Crystal record: ZrTaIr2 (Pm)

The starting structure is a calculated one from the Alexandria database (agm003181439).

The geometry is from r2SCAN (500 eV cutoff) under symmetry constraints. Values from the hybrid HSE06 follow a separate relaxation.

Computing times, on virtual CPUs of a shared AMD EPYC server
Method | k-points | One run
r2SCAN | 12×8×7 | 67 s on 1 CPU
r2SCAN+SOC | 12×8×7 | 96 s on 2 CPUs
HSE06 | 10×7×6 | 1.8 min on 2 CPUs
One run is the wall time to compute the 4-atom cell from scratch, at fixed geometry with those k-points, plus any analysis of its bands, orbitals and charges, which differs between methods.

The relaxed crystal lies within 0.1 Å of the higher symmetry Amm2. In a test of crystals so near a higher symmetry, about one in twenty had stopped over 1 meV per atom short of its minimum. The plasma energy is the unscreened one, from the bands' slopes on the Fermi surface, which was sampled on a fine grid of its own, and not on the k-mesh. It is not the plasmon's energy, which is shifted by transitions between bands. Among metals that have been measured, Drude fits to optical data mostly come within 10% of such values for simple and noble metals. They are up to about 40% lower for transition metals and their compounds, and lower still for strongly correlated ones. The mean over directions is a root mean square. Spin-orbit coupling can matter with Ir and Ta: in tests on metals with 5d elements, it lowered the plasma energy by 5% typically and 17% at most. The resistivity is only the part that phonons cause in a perfect, ordered crystal, by the Boltzmann equation with harmonic phonons and no thermal expansion. In tests, half of 74 compounds measured 1.1 to 2 times r2SCAN's value, or 1.2 to 2.1 times PBEsol's, in part from their defects. A quarter measured more, carbides often several times as much, and a few about a third less than was computed. Spin-orbit coupling is left out, and can matter with Ir or Ta: in tests with Ta, W, Re, Ir and Pt, leaving it out put the resistivity 4 to 36% low. The mean over directions is the inverse of the mean conductivity, and is near a polycrystal's value. HSE06 tends to make a metal's bands too wide and its moments too large, so a GGA is often nearer to measurement.

Formation energy (eV/atom): r2SCAN gives −0.787, HSE06 gives −0.885
Volume per atom (Å³): r2SCAN gives 17.27, HSE06 gives 17.11
Resistivity from phonons at 300 K (mean over directions), in μΩ cm: r2SCAN gives 25.5
Drude plasma energy (mean over directions), in eV: r2SCAN gives 4.39

It has no band gap in r2SCAN. It has none in HSE06 either.

At 0 K, r2SCAN finds no imaginary vibration in a supercell of 96 atoms, though the machine-learned potential SevenNet-l3i5 finds almost no stiffness against one strain.

data_ZrTaIr2
_symmetry_space_group_name_H-M 'Pm'
_symmetry_Int_Tables_number 6
_cell_length_a 3.09
_cell_length_b 4.377
_cell_length_c 5.331
_cell_angle_alpha 90
_cell_angle_beta 106.62
_cell_angle_gamma 90
loop_
_atom_site_label
_atom_site_fract_x
_atom_site_fract_y
_atom_site_fract_z
Zr1 0.0089 0 0.0004
Ta1 0.2946 0.5 0.5778
Ir1 0.746 0 0.4795
Ir2 0.5617 0.5 0.1079